Monoclinic PbWO5 from first principles

This crystal was built from SnWO5 (Pm; itself made from Ta2O5 by substitution) by replacing Sn by Pb.

Structure relaxed by PBEsol in the program VASP. Also run on that structure: the hybrid HSE06@PBE (GPAW) and mBJ (VASP). Relaxed separately: the machine-learned potential PET-MAD-S 1.6.

Computing times, on virtual CPUs of a shared server
Method | k-points | One run
PBEsol (VASP) | 10×10×6 | not given
mBJ (VASP) | 10×10×6 | not given
HSE06@PBE (GPAW) | 6×6×3 | 5.8 min on 8 CPUs
PET-MAD-S 1.6 | n/a | under 1 s on 1 CPU
One run is the wall time to compute the 7-atom cell from scratch, at fixed geometry with those k-points, plus any analysis of its bands, orbitals and charges, which differs between methods.

Spin-orbit coupling is left out of the properties listed below, though the crystal holds Pb and W.

data_PbWO5
_symmetry_space_group_name_H-M 'Pm'
_symmetry_Int_Tables_number 6
_cell_length_a 3.787
_cell_length_b 3.8
_cell_length_c 6.758
_cell_angle_alpha 90
_cell_angle_beta 92.41
_cell_angle_gamma 90
loop_
_atom_site_label
_atom_site_fract_x
_atom_site_fract_y
_atom_site_fract_z
O1 0.7142 0.5 0.7834
O2 0.1314 0.5 0.328
O3 0.2206 0 0.7996
O4 0.7359 0 0.072
O5 0.686 0 0.5013
Pb1 0.2751 0 0.2464
W1 0.7368 0 0.7692

Pb has 5 O at 2.06 to 2.31 Å; W has 6 O at 1.81 to 2.05 Å.

Property | Method and value
Band gap (eV) | PBEsol gives 0.33, HSE06@PBE gives 1.56, mBJ gives 1.46
Formation energy (eV/atom) | PBEsol gives −1.552
Volume per atom (Å³) | PBEsol gives 13.88, PET-MAD-S 1.6 gives 13.80
Harmonic-mean electron mass (m_e) | PBEsol gives 0.430, mBJ gives 0.461
Harmonic-mean hole mass (m_e) | PBEsol gives 1.93, mBJ gives 2.38

In PBEsol the gap is indirect; the valence edge is mainly O p; the conduction edge is mainly O p and Pb s.

At 0 K, PET-MAD-S 1.6 finds it unstable, with imaginary vibration at the zone centre (down to 198i cm⁻¹).